Relaxed structures: TiCuAl3

Films of TiCuAl3 with (11-20) faces were cut to different thicknesses. Each has the bulk's composition, and bare surfaces. Indices refer to the conventional cell of the ordered crystal (P3m1). The in-plane lattice was held at the bulk's, and all atoms relaxed.

The (11-20) surface of TiCuAl3 (P3m1), 8.3 Å film, relaxed in PBEsol (GPAW):
20
Lattice="5.4235 0 0 0 7.2148 0 0 0 19.2493" pbc="T T F"
Al 3.448 6.367 6.444
Ti 4.375 1.939 6.482
Al 1.987 3.649 6.466
Cu 0.71 5.956 6.643
Al 1.709 1.044 6.83
Ti 4.438 4.365 7.882
Al 5.036 7.151 8.564
Cu 0.496 2.316 8.665
Al 1.622 4.73 8.756
Al 3.298 2.164 8.892
Al 3.298 5.771 10.358
Al 1.622 1.123 10.493
Cu 0.496 5.923 10.584
Al 5.036 3.543 10.685
Ti 4.438 0.758 11.367
Al 1.709 4.651 12.419
Cu 0.71 2.349 12.606
Al 1.987 0.041 12.783
Al 3.448 2.76 12.805
Ti 4.375 5.547 12.768
